Relaxed structures: LiNbO2

In LiNbO2, one Li atom in 8 was replaced by Mn, Cd or In. All runs used one cell of 32 atoms, in which the atoms and the lattice relaxed.

Mn substituting for Li in LiNbO2 (P63/mmc), 1 in 8, spin-polarized, relaxed in r2SCAN:
{"group": "P-3m1", "cell": {"a": 5.818, "c": 10.58}, "sites": [["Li", "1b", 0, 0, 0.5], ["Li", "3e", 0, 0.5, 0], ["Li", "3f", 0, 0.5, 0.5], ["Mn", "1a", 0, 0, 0], ["Nb", "2d", "1/3", "2/3", 0.7474], ["Nb", "6i", 0.1673, 0.3346, 0.2528], ["O", "2d", "1/3", "2/3", 0.1248], ["O", "2d", "1/3", "2/3", 0.379], ["O", "6i", 0.1667, 0.3334, 0.6215], ["O", "6i", 0.1687, 0.3375, 0.8767]]}

Mn substituting for Li in LiNbO2 (P63/mmc), 1 in 8, spin-polarized, relaxed in PBEsol:
{"group": "P-3m1", "cell": {"a": 5.797, "c": 10.502}, "sites": [["Li", "1b", 0, 0, 0.5], ["Li", "3e", 0, 0.5, 0], ["Li", "3f", 0, 0.5, 0.5], ["Mn", "1a", 0, 0, 0], ["Nb", "2d", "1/3", "2/3", 0.7474], ["Nb", "6i", 0.1669, 0.3338, 0.2518], ["O", "2d", "1/3", "2/3", 0.1246], ["O", "2d", "1/3", "2/3", 0.3778], ["O", "6i", 0.1664, 0.3328, 0.622], ["O", "6i", 0.17, 0.34, 0.8759]]}

Mn substituting for Li in LiNbO2 (P63/mmc), 1 in 8, spin-polarized, relaxed in r2SCAN+rVV10:
{"group": "P-3m1", "cell": {"a": 5.805, "c": 10.528}, "sites": [["Li", "1b", 0, 0, 0.5], ["Li", "3e", 0, 0.5, 0], ["Li", "3f", 0, 0.5, 0.5], ["Mn", "1a", 0, 0, 0], ["Nb", "2d", "1/3", "2/3", 0.7472], ["Nb", "6i", 0.1673, 0.3346, 0.2529], ["O", "2d", "1/3", "2/3", 0.1242], ["O", "2d", "1/3", "2/3", 0.3798], ["O", "6i", 0.1667, 0.3334, 0.6208], ["O", "6i", 0.169, 0.338, 0.8771]]}

Mn substituting for Li in LiNbO2 (P63/mmc), 1 in 8, spin-polarized, relaxed in r2SCAN0:
{"group": "P-3m1", "cell": {"a": 5.777, "c": 10.534}, "sites": [["Li", "1b", 0, 0, 0.5], ["Li", "3e", 0, 0.5, 0], ["Li", "3f", 0, 0.5, 0.5], ["Mn", "1a", 0, 0, 0], ["Nb", "2d", "1/3", "2/3", 0.7472], ["Nb", "6i", 0.1674, 0.3349, 0.2534], ["O", "2d", "1/3", "2/3", 0.1256], ["O", "2d", "1/3", "2/3", 0.379], ["O", "6i", 0.1668, 0.3337, 0.6217], ["O", "6i", 0.1685, 0.337, 0.8759]]}

Mn substituting for Li in LiNbO2 (P63/mmc), 1 in 8, spin-polarized, relaxed in HSE06:
{"group": "P-3m1", "cell": {"a": 5.791, "c": 10.574}, "sites": [["Li", "1b", 0, 0, 0.5], ["Li", "3e", 0, 0.5, 0], ["Li", "3f", 0, 0.5, 0.5], ["Mn", "1a", 0, 0, 0], ["Nb", "2d", "1/3", "2/3", 0.7473], ["Nb", "6i", 0.1674, 0.3347, 0.2531], ["O", "2d", "1/3", "2/3", 0.1259], ["O", "2d", "1/3", "2/3", 0.3783], ["O", "6i", 0.1668, 0.3336, 0.6223], ["O", "6i", 0.1686, 0.3371, 0.8756]]}

Cd substituting for Li in LiNbO2 (P63/mmc), 1 in 8, relaxed in r2SCAN:
{"group": "P-3m1", "cell": {"a": 5.84, "c": 10.869}, "sites": [["Cd", "1a", 0, 0, 0], ["Li", "1b", 0, 0, 0.5], ["Li", "3e", 0, 0.5, 0], ["Li", "3f", 0, 0.5, 0.5], ["Nb", "2d", "1/3", "2/3", 0.7372], ["Nb", "6i", 0.1675, 0.335, 0.2594], ["O", "2d", "1/3", "2/3", 0.133], ["O", "2d", "1/3", "2/3", 0.3807], ["O", "6i", 0.1662, 0.3324, 0.6178], ["O", "6i", 0.1717, 0.3434, 0.8621]]}

Cd substituting for Li in LiNbO2 (P63/mmc), 1 in 8, relaxed in PBEsol:
{"group": "P-3m1", "cell": {"a": 5.82, "c": 10.849}, "sites": [["Cd", "1a", 0, 0, 0], ["Li", "1b", 0, 0, 0.5], ["Li", "3e", 0, 0.5, 0], ["Li", "3f", 0, 0.5, 0.5], ["Nb", "2d", "1/3", "2/3", 0.7359], ["Nb", "6i", 0.1674, 0.3349, 0.26], ["O", "2d", "1/3", "2/3", 0.1346], ["O", "2d", "1/3", "2/3", 0.3807], ["O", "6i", 0.1658, 0.3316, 0.6177], ["O", "6i", 0.1726, 0.3451, 0.8595]]}

Cd substituting for Li in LiNbO2 (P63/mmc), 1 in 8, relaxed in r2SCAN+rVV10:
{"group": "P-3m1", "cell": {"a": 5.826, "c": 10.809}, "sites": [["Cd", "1a", 0, 0, 0], ["Li", "1b", 0, 0, 0.5], ["Li", "3e", 0, 0.5, 0], ["Li", "3f", 0, 0.5, 0.5], ["Nb", "2d", "1/3", "2/3", 0.7372], ["Nb", "6i", 0.1675, 0.335, 0.2593], ["O", "2d", "1/3", "2/3", 0.132], ["O", "2d", "1/3", "2/3", 0.3813], ["O", "6i", 0.1662, 0.3323, 0.6172], ["O", "6i", 0.1719, 0.3438, 0.863]]}

Cd substituting for Li in LiNbO2 (P63/mmc), 1 in 8, relaxed in HSE06:
{"group": "P-3m1", "cell": {"a": 5.815, "c": 10.879}, "sites": [["Cd", "1a", 0, 0, 0], ["Li", "1b", 0, 0, 0.5], ["Li", "3e", 0, 0.5, 0], ["Li", "3f", 0, 0.5, 0.5], ["Nb", "2d", "1/3", "2/3", 0.7364], ["Nb", "6i", 0.1675, 0.3349, 0.2601], ["O", "2d", "1/3", "2/3", 0.1352], ["O", "2d", "1/3", "2/3", 0.3799], ["O", "6i", 0.1662, 0.3324, 0.6184], ["O", "6i", 0.1719, 0.3438, 0.8595]]}

In substituting for Li in LiNbO2 (P63/mmc), 1 in 8, relaxed in r2SCAN:
{"group": "P-3m1", "cell": {"a": 5.86, "c": 11.027}, "sites": [["In", "1b", 0, 0, 0.5], ["Li", "1a", 0, 0, 0], ["Li", "3e", 0, 0.5, 0], ["Li", "3f", 0, 0.5, 0.5], ["Nb", "2d", "1/3", "2/3", 0.2316], ["Nb", "6i", 0.1677, 0.3353, 0.7626], ["O", "2d", "1/3", "2/3", 0.6376], ["O", "2d", "1/3", "2/3", 0.8819], ["O", "6i", 0.1655, 0.331, 0.1161], ["O", "6i", 0.1755, 0.3509, 0.3533]]}

In substituting for Li in LiNbO2 (P63/mmc), 1 in 8, relaxed in PBEsol:
{"group": "P-3m1", "cell": {"a": 5.837, "c": 10.966}, "sites": [["In", "1b", 0, 0, 0.5], ["Li", "1a", 0, 0, 0], ["Li", "3e", 0, 0.5, 0], ["Li", "3f", 0, 0.5, 0.5], ["Nb", "2d", "1/3", "2/3", 0.2314], ["Nb", "6i", 0.1675, 0.3351, 0.7622], ["O", "2d", "1/3", "2/3", 0.6377], ["O", "2d", "1/3", "2/3", 0.8814], ["O", "6i", 0.1651, 0.3302, 0.1164], ["O", "6i", 0.1759, 0.3519, 0.3534]]}

In substituting for Li in LiNbO2 (P63/mmc), 1 in 8, relaxed in r2SCAN+rVV10:
{"group": "P-3m1", "cell": {"a": 5.846, "c": 10.969}, "sites": [["In", "1b", 0, 0, 0.5], ["Li", "1a", 0, 0, 0], ["Li", "3e", 0, 0.5, 0], ["Li", "3f", 0, 0.5, 0.5], ["Nb", "2d", "1/3", "2/3", 0.2314], ["Nb", "6i", 0.1677, 0.3353, 0.7626], ["O", "2d", "1/3", "2/3", 0.6368], ["O", "2d", "1/3", "2/3", 0.8826], ["O", "6i", 0.1654, 0.3309, 0.1154], ["O", "6i", 0.1757, 0.3514, 0.3539]]}

In substituting for Li in LiNbO2 (P63/mmc), 1 in 8, relaxed in r2SCAN0:
{"group": "P-3m1", "cell": {"a": 5.82, "c": 10.981}, "sites": [["In", "1b", 0, 0, 0.5], ["Li", "1a", 0, 0, 0], ["Li", "3e", 0, 0.5, 0], ["Li", "3f", 0, 0.5, 0.5], ["Nb", "2d", "1/3", "2/3", 0.2311], ["Nb", "6i", 0.1677, 0.3354, 0.7633], ["O", "2d", "1/3", "2/3", 0.6389], ["O", "2d", "1/3", "2/3", 0.8818], ["O", "6i", 0.1657, 0.3313, 0.1162], ["O", "6i", 0.1755, 0.351, 0.3517]]}

In substituting for Li in LiNbO2 (P63/mmc), 1 in 8, relaxed in HSE06:
{"group": "P-3m1", "cell": {"a": 5.834, "c": 11.018}, "sites": [["In", "1b", 0, 0, 0.5], ["Li", "1a", 0, 0, 0], ["Li", "3e", 0, 0.5, 0], ["Li", "3f", 0, 0.5, 0.5], ["Nb", "2d", "1/3", "2/3", 0.2314], ["Nb", "6i", 0.1677, 0.3353, 0.7628], ["O", "2d", "1/3", "2/3", 0.6389], ["O", "2d", "1/3", "2/3", 0.881], ["O", "6i", 0.1655, 0.3311, 0.1169], ["O", "6i", 0.1757, 0.3513, 0.3518]]}
